Relaxed structures: Li3Ag3Cl5Br

In Li3Ag3Cl5Br, one Ag atom in 9 (site 1 of 3) was replaced by Mg, Cu or Au. All runs used one cell of 36 atoms, in which the atoms and the lattice relaxed.

Mg substituting for Ag (site 1 of 3) in Li3Ag3Cl5Br (P3m1), 1 in 9, relaxed in PBEsol (VASP):
{"group": "P31m", "cell": {"a": 6.443, "c": 19.018}, "sites": [["Ag", "2b", "1/3", "2/3", 0.9928], ["Ag", "3c", 0, 0.3123, 0.187], ["Ag", "3c", 0, 0.6817, 0.8146], ["Br", "3c", 0, 0.6762, 0.0863], ["Cl", "1a", 0, 0, 0.2843], ["Cl", "1a", 0, 0, 0.7195], ["Cl", "2b", "1/3", "2/3", 0.2718], ["Cl", "2b", "1/3", "2/3", 0.7308], ["Cl", "3c", 0, 0.3103, 0.9106], ["Cl", "3c", 0, 0.3366, 0.4261], ["Cl", "3c", 0, 0.6638, 0.5767], ["Li", "1a", 0, 0, 0.501], ["Li", "2b", "1/3", "2/3", 0.501], ["Li", "3c", 0, 0.3352, 0.6515], ["Li", "3c", 0, 0.6624, 0.3504], ["Mg", "1a", 0, 0, 0.9926]]}

Cu substituting for Ag (site 1 of 3) in Li3Ag3Cl5Br (P3m1), 1 in 9, relaxed in PBEsol (VASP):
{"group": "P31m", "cell": {"a": 6.425, "c": 18.672}, "sites": [["Ag", "2b", "1/3", "2/3", 0.9929], ["Ag", "3c", 0, 0.3419, 0.1812], ["Ag", "3c", 0, 0.6586, 0.8206], ["Br", "3c", 0, 0.6807, 0.0842], ["Cl", "1a", 0, 0, 0.2716], ["Cl", "1a", 0, 0, 0.7304], ["Cl", "2b", "1/3", "2/3", 0.2729], ["Cl", "2b", "1/3", "2/3", 0.7311], ["Cl", "3c", 0, 0.3115, 0.9105], ["Cl", "3c", 0, 0.3332, 0.4249], ["Cl", "3c", 0, 0.6659, 0.5784], ["Cu", "1a", 0, 0, 0.9946], ["Li", "1a", 0, 0, 0.5013], ["Li", "2b", "1/3", "2/3", 0.5011], ["Li", "3c", 0, 0.3289, 0.6547], ["Li", "3c", 0, 0.6702, 0.3477]]}

Au substituting for Ag (site 1 of 3) in Li3Ag3Cl5Br (P3m1), 1 in 9, relaxed in PBEsol (VASP):
{"group": "P31m", "cell": {"a": 6.418, "c": 18.932}, "sites": [["Ag", "2b", "1/3", "2/3", 0.9935], ["Ag", "3c", 0, 0.3348, 0.1851], ["Ag", "3c", 0, 0.6642, 0.8167], ["Au", "1a", 0, 0, 0.9961], ["Br", "3c", 0, 0.666, 0.0901], ["Cl", "1a", 0, 0, 0.2746], ["Cl", "1a", 0, 0, 0.7283], ["Cl", "2b", "1/3", "2/3", 0.2754], ["Cl", "2b", "1/3", "2/3", 0.7271], ["Cl", "3c", 0, 0.3327, 0.9039], ["Cl", "3c", 0, 0.3332, 0.4256], ["Cl", "3c", 0, 0.667, 0.577], ["Li", "1a", 0, 0, 0.5015], ["Li", "2b", "1/3", "2/3", 0.5015], ["Li", "3c", 0, 0.3325, 0.653], ["Li", "3c", 0, 0.667, 0.3501]]}
